Relaxed structures: Ti2NP

The amount of Se in Ti2NP was varied, by putting it in place of one P atom in cells of 28 and 16 atoms. In each cell the atoms and the lattice relaxed.

Se substituting for P in Ti2NP (R-3m), 14.3% Se, relaxed in PBE (Quantum ESPRESSO):
{"group": "R-3", "cell": {"a": 8.445, "c": 17.024}, "sites": [["N", "3b", 0, 0, 0.5], ["N", "18f", 0.0494, 0.812, 0.1662], ["P", "18f", 0.0466, 0.8097, 0.6668], ["Se", "3a", 0, 0, 0], ["Ti", "6c", 0, 0, 0.2303], ["Ti", "18f", 0.0448, 0.8079, 0.4354], ["Ti", "18f", 0.0481, 0.8021, 0.8956]]}

Se substituting for P in Ti2NP (R-3m), 25% Se, relaxed in PBE (Quantum ESPRESSO):
{"group": "R-3m", "cell": {"a": 6.4, "c": 17.077}, "sites": [["N", "3b", 0, 0, 0.5], ["N", "9d", 0, 0.5, 0.5], ["P", "9e", 0, 0.5, 0], ["Se", "3a", 0, 0, 0], ["Ti", "6c", 0, 0, 0.2306], ["Ti", "18h", 0.0073, 0.5037, 0.229]]}
